Relaxed structures: ZnC4H4S4

In ZnC4H4S4, a fraction x of the S atoms was replaced by Se. Every composition used one cell of 13 atoms with 4 of these sites, and the atoms and the lattice relaxed.

ZnC4H4SeS3 (P1), relaxed in PBEsol:
13
Lattice="4.4383 -3.6142 -0.4341 4.5475 3.7479 -0.4912 -3.0948 -0.0946 6.9218" pbc="T T T"
S 1.81 1.298 -0.037
C 2.815 1.162 1.297
Se 4.355 2.149 1.502
H 2.553 -0.829 1.881
C 2.504 0.166 2.371
H 1.443 0.305 2.656
H 4.434 0.228 3.341
C 3.367 0.149 3.618
H 3.267 -0.836 4.117
S 1.673 2.085 4.523
C 3.085 1.173 4.68
S 4.133 1.325 5.988
Zn 1.478 3.397 6.414

ZnC4H4Se2S2 (C2), relaxed in PBEsol:
{"group": "C2", "cell": {"a": 9.227, "b": 7.39, "c": 7.729, "beta": 121.38}, "sites": [["C", "4c", 0.0826, 0.5179, 0.6018], ["C", "4c", 0.1052, 0.6545, 0.7573], ["H", "4c", 0.0997, 0.3837, 0.6747], ["H", "4c", 0.1907, 0.5327, 0.5787], ["S", "4c", 0.2062, 0.1773, 0.0279], ["Se", "4c", 0.0843, 0.7847, 0.2974], ["Zn", "2a", 0, 0.9695, 0]]}

ZnC4H4Se3S (P1), relaxed in PBEsol:
13
Lattice="4.5829 -3.7023 -0.4754 4.6482 3.7832 -0.5296 -3.2281 -0.074 7.0295" pbc="T T T"
Zn 4.577 3.516 -0.509
Se 1.772 1.384 -0.081
C 2.908 1.192 1.335
Se 4.446 2.174 1.512
H 2.723 -0.827 1.86
C 2.616 0.153 2.372
H 1.543 0.228 2.635
H 4.522 0.284 3.378
C 3.454 0.146 3.637
H 3.392 -0.859 4.106
Se 1.555 2.074 4.526
C 3.118 1.122 4.723
S 4.111 1.255 6.065
